Relaxed structures: UCoAs2

Films of UCoAs2 with (100) faces were cut to different thicknesses. Each has the bulk's composition, and bare surfaces. The in-plane lattice was held at the bulk's, and all atoms relaxed.

The (100) surface of UCoAs2 (P4/nmm), 3.9 Å film, spin-polarized, relaxed in PBEsol:
8
Lattice="3.913 0 0 0 8.8106 0 0 0 14.9558" pbc="T T F"
As 1.956 4.891 5.898
As 0 0.668 6.333
Co 0 4.08 6.754
U 0 6.727 7.321
U 1.956 2.084 7.635
Co 1.956 4.731 8.201
As 1.956 8.143 8.623
As 0 3.92 9.058

The (100) surface of UCoAs2 (P4/nmm), 5.9 Å film, spin-polarized, relaxed in PBEsol:
12
Lattice="3.913 0 0 0 8.8106 0 0 0 16.9116" pbc="T T F"
As 1.956 5.524 6.364
U 1.956 2.386 6.516
As 0 0.151 6.559
Co 0 4.376 6.799
As 1.956 0.114 8.456
As 0 2.804 8.456
Co 1.956 4.426 8.456
U 0 6.587 8.456
Co 0 4.376 10.113
As 0 0.151 10.352
U 1.956 2.386 10.396
As 1.956 5.524 10.548

The (100) surface of UCoAs2 (P4/nmm), 7.8 Å film, spin-polarized, relaxed in PBEsol:
16
Lattice="3.913 0 0 0 8.8106 0 0 0 18.8674" pbc="T T F"
As 0 0.287 6.379
As 1.956 5.353 6.388
U 1.956 2.312 6.692
Co 0 4.219 6.9
U 0 6.693 8.121
As 1.956 0.081 8.52
Co 1.956 4.258 8.529
As 0 2.846 8.753
As 1.956 5.965 10.115
Co 0 4.552 10.338
As 0 8.729 10.347
U 1.956 2.118 10.746
Co 1.956 4.592 11.968
U 0 6.499 12.175
As 0 3.457 12.479
As 1.956 8.524 12.489
